Crystal record: Sc2O2Se (P-3m1)

The starting structure is a calculated one from the Alexandria database (agm002170432).

The geometry is from r2SCAN (VASP, 520 eV cutoff) under symmetry constraints. Values from the hybrid HSE06 (VASP) follow a separate relaxation.

Computing times, on virtual CPUs of a shared Intel Xeon server
Method | k-points | One run
r2SCAN (VASP) | 8×8×4 | not given
rSCAN (GPAW) | 8×8×4 | 2.4 min on 2 CPUs
MS-PBEl (VASP) | 8×8×4 | not given
HSE06 (VASP) | 5×5×3 | not given
LC-ωPBE (VASP) | 5×5×3 | not given
One run is the wall time to compute the 5-atom cell from scratch, at fixed geometry with those k-points, plus any analysis of its bands, orbitals and charges, which differs between methods. Semilocal runs correct the energies, forces and stresses of HSE06 (VASP) and LC-ωPBE (VASP) for a coarse k-mesh, and a single run's time leaves them out.

A mobility here is the drift mobility that phonons alone allow, with no impurities, defects or alloy disorder; a Hall mobility can be 0.6 to 2 times that. It is from the Boltzmann equation at the r2SCAN geometry, with bands fitted to a separate HSE06 run and spin–orbit coupling added. The phonons and couplings are PBEsol's, as the program for them takes no meta-GGA. The phonons are adjusted to match the speeds of sound and zone-centre vibrations of r2SCAN (VASP), and PBEsol's permittivity is lowered by a rule tuned to measured ones. In tests with r2SCAN the mobility was 0.7 to 1.2 times the highest measured one for the purest crystals (Si, Ge, GaAs and InP). Across 33 crystals this ratio was typically 1.3, as it was with PBEsol, and between 0.8 and 5 in four cases out of five. A change of under about 10% can be numerical. The HSE06 k-mesh is coarse, which can put its gap about 0.05 eV off.

The crystal is trigonal (P-3m1). Its primitive cell in POSCAR format:
Sc2O2Se
1.0
0 1.7944 -3.108
0 1.7944 3.108
6.4632 0 0
O Sc Se
2 2 1
Direct
0.3333 0.6667 0.6259
0.6667 0.3333 0.3741
0.3333 0.6667 0.2954
0.6667 0.3333 0.7046
0 0 0

Property | Method and value
Band gap (eV) | r2SCAN gives 1.46, HSE06 gives 2.13
Formation energy (eV/atom) | r2SCAN gives −3.244, HSE06 gives −3.163
Volume per atom (Å³) | r2SCAN gives 14.42, HSE06 gives 14.32
Electron mobility at 300 K (mean over directions), in cm²/(V s) | r2SCAN gives 57.2

In r2SCAN the gap is indirect; the valence edge is mainly Se p; the conduction edge is mainly Sc d. LC-ωPBE typically makes a semiconductor's gap 4.5 eV too wide. The hybrid LC-ωPBE in the program VASP disagrees on the band gap, giving 7.05 eV.

At 0 K, r2SCAN finds no imaginary vibration at the zone centre.